Relaxed structures: BaMoO3

One point defect at a time was put into BaMoO3: O vacancy (site 2 of 2); Mo vacancy (site 1 of 2). The perfect cell has 30 atoms. Its lattice was held, and the atoms relaxed.

BaMoO3 (R-3m), spin-polarized, relaxed in r2SCAN:
{"group": "R-3m", "cell": {"a": 5.847, "c": 21.572}, "sites": [["Ba", "3a", 0, 0, 0], ["Ba", "6c", 0, 0, 0.2118], ["Mo", "3b", 0, 0, 0.5], ["Mo", "6c", 0, 0, 0.3805], ["O", "9e", 0, 0.5, 0], ["O", "18h", 0.0186, 0.5093, 0.2265]]}

BaMoO3 (R-3m), spin-polarized, relaxed in PBEsol (doubtful):
{"group": "R-3m", "cell": {"a": 5.803, "c": 21.372}, "sites": [["Ba", "3a", 0, 0, 0], ["Ba", "6c", 0, 0, 0.212], ["Mo", "3b", 0, 0, 0.5], ["Mo", "6c", 0, 0, 0.3801], ["O", "9e", 0, 0.5, 0], ["O", "18h", 0.0163, 0.5082, 0.2244]]}

BaMoO3 (R-3m), spin-polarized, relaxed in r2SCAN+D3(BJ):
{"group": "R-3m", "cell": {"a": 5.826, "c": 21.493}, "sites": [["Ba", "3a", 0, 0, 0], ["Ba", "6c", 0, 0, 0.2118], ["Mo", "3b", 0, 0, 0.5], ["Mo", "6c", 0, 0, 0.3805], ["O", "9e", 0, 0.5, 0], ["O", "18h", 0.0169, 0.5084, 0.2263]]}

A neutral O vacancy (site 2 of 2) in BaMoO3 (R-3m), 30-atom cell, spin-polarized, relaxed in r2SCAN (doubtful):
29
Lattice="5.8472 0 0 -2.9236 5.0638 0 2.9236 -1.6879 14.3811" pbc="T T T"
Ba -2.892 5.046 0.021
O 1.514 2.502 0.118
Mo 0.004 3.373 1.065
O -1.387 4.177 2.226
O -0.012 1.852 2.508
O 1.314 4.148 2.508
Ba 2.92 1.69 2.578
Mo -0.036 3.397 3.818
Ba 5.796 0.03 4.584
O 2.707 0.013 4.894
O 4.266 2.713 4.894
Mo 0.087 3.326 6.086
O 0.15 1.595 7.018
O 1.617 4.136 7.018
Ba 2.995 1.647 7.238
O -1.355 4.158 7.381
Mo 5.912 -0.037 8.205
O 4.436 0.815 9.432
O 1.344 0.928 9.502
O 2.792 3.436 9.502
Ba -0.002 3.377 9.771
Mo 5.823 0.014 10.672
Ba 2.907 1.697 11.788
O 7.167 -0.762 11.927
O 4.492 -0.764 12.02
O 5.831 1.556 12.02
Mo 5.868 -0.012 13.373
O 1.527 0.805 14.355
O 2.99 3.339 14.355

A neutral O vacancy (site 2 of 2) in BaMoO3 (R-3m), 30-atom cell, spin-polarized, relaxed in PBEsol (doubtful):
29
Lattice="5.8033 0 0 -2.9017 5.0258 0 2.9017 -1.6753 14.2479" pbc="T T T"
Ba -2.842 4.991 0.027
O 1.56 2.45 0.111
Mo 0.035 3.331 1.026
O -1.377 4.146 2.176
O -0.013 1.826 2.453
O 1.314 4.124 2.453
Ba 2.888 1.683 2.593
Mo -0.049 3.379 3.759
Ba 5.746 0.033 4.536
O 2.68 0.015 4.852
O 4.229 2.697 4.852
Mo 0.102 3.291 6.048
O 0.17 1.553 6.929
O 1.642 4.102 6.929
Ba 2.977 1.632 7.163
O -1.307 4.105 7.39
Mo 5.877 -0.042 8.146
O 4.364 0.831 9.367
O 1.233 1.074 9.449
O 2.588 3.421 9.449
Ba -0.022 3.363 9.7
Mo 5.779 0.014 10.56
Ba 2.888 1.683 11.642
O 7.139 -0.771 11.779
O 4.457 -0.743 11.935
O 5.774 1.537 11.935
Mo 5.85 -0.027 13.256
O 1.566 0.775 14.205
O 3.013 3.282 14.205

A neutral Mo vacancy (site 1 of 2) in BaMoO3 (R-3m), 30-atom cell, spin-polarized, relaxed in r2SCAN:
{"group": "R-3m", "cell": {"a": 5.847, "c": 43.143}, "sites": [["Ba", "6c", 0, 0, 0.1397], ["Ba", "6c", 0, 0, 0.2502], ["Ba", "6c", 0, 0, 0.3549], ["Mo", "3b", 0, 0, 0.5], ["Mo", "6c", 0, 0, 0.0521], ["Mo", "6c", 0, 0, 0.4398], ["O", "18h", 0.0047, 0.5023, 0.749], ["O", "18h", 0.0195, 0.5097, 0.6353], ["O", "18h", 0.0223, 0.5111, 0.1382]]}

A neutral Mo vacancy (site 1 of 2) in BaMoO3 (R-3m), 30-atom cell, spin-polarized, relaxed in PBEsol:
{"group": "R-3m", "cell": {"a": 5.803, "c": 42.744}, "sites": [["Ba", "6c", 0, 0, 0.1462], ["Ba", "6c", 0, 0, 0.2488], ["Ba", "6c", 0, 0, 0.3603], ["Mo", "3a", 0, 0, 0], ["Mo", "6c", 0, 0, 0.0606], ["Mo", "6c", 0, 0, 0.4479], ["O", "18h", 0.0015, 0.5008, 0.2489], ["O", "18h", 0.0159, 0.508, 0.1357], ["O", "18h", 0.0218, 0.5109, 0.6371]]}

A neutral Mo vacancy (site 1 of 2) in BaMoO3 (R-3m), 30-atom cell, spin-polarized, relaxed in r2SCAN+D3(BJ):
{"group": "R-3m", "cell": {"a": 5.826, "c": 42.986}, "sites": [["Ba", "6c", 0, 0, 0.1398], ["Ba", "6c", 0, 0, 0.2501], ["Ba", "6c", 0, 0, 0.3547], ["Mo", "3b", 0, 0, 0.5], ["Mo", "6c", 0, 0, 0.0519], ["Mo", "6c", 0, 0, 0.4398], ["O", "18h", 0.0047, 0.5024, 0.7489], ["O", "18h", 0.0184, 0.5092, 0.6355], ["O", "18h", 0.0209, 0.5105, 0.138]]}
